Relaxed structures: MnFe2Al

In MnFe2Al, one Mn atom in 8 was replaced by Ag, Sn or Bi. All runs used one cell of 32 atoms, in which the atoms and the lattice relaxed.

Ag substituting for Mn in MnFe2Al (I4/mmm), 1 in 8, spin-polarized, relaxed in PBEsol:
{"group": "I4/mmm", "cell": {"a": 7.966, "c": 11.252}, "sites": [["Ag", "2a", 0, 0, 0], ["Al", "4d", 0, 0.5, 0.25], ["Al", "4e", 0, 0, 0.251], ["Al", "8h", 0.2488, 0.2488, 0.5], ["Fe", "16n", 0, 0.25, 0.3748], ["Fe", "16n", 0, 0.2568, 0.1283], ["Mn", "2b", 0, 0, 0.5], ["Mn", "4c", 0, 0.5, 0], ["Mn", "8f", 0.25, 0.25, 0.25]]}

Sn substituting for Mn in MnFe2Al (I4/mmm), 1 in 8, spin-polarized, relaxed in PBEsol:
{"group": "I4/mmm", "cell": {"a": 7.982, "c": 11.271}, "sites": [["Al", "4d", 0, 0.5, 0.25], ["Al", "4e", 0, 0, 0.2537], ["Al", "8h", 0.2463, 0.2463, 0.5], ["Fe", "16n", 0, 0.2504, 0.3748], ["Fe", "16n", 0, 0.2571, 0.1284], ["Mn", "2b", 0, 0, 0.5], ["Mn", "4c", 0, 0.5, 0], ["Mn", "8f", 0.25, 0.25, 0.25], ["Sn", "2a", 0, 0, 0]]}

Bi substituting for Mn in MnFe2Al (I4/mmm), 1 in 8, spin-polarized, relaxed in PBEsol:
{"group": "I4/mmm", "cell": {"a": 8.007, "c": 11.307}, "sites": [["Al", "4d", 0, 0.5, 0.25], ["Al", "4e", 0, 0, 0.2565], ["Al", "8h", 0.2434, 0.2434, 0.5], ["Bi", "2a", 0, 0, 0], ["Fe", "16n", 0, 0.2509, 0.3745], ["Fe", "16n", 0, 0.258, 0.1288], ["Mn", "2b", 0, 0, 0.5], ["Mn", "4c", 0, 0.5, 0], ["Mn", "8f", 0.25, 0.25, 0.25]]}
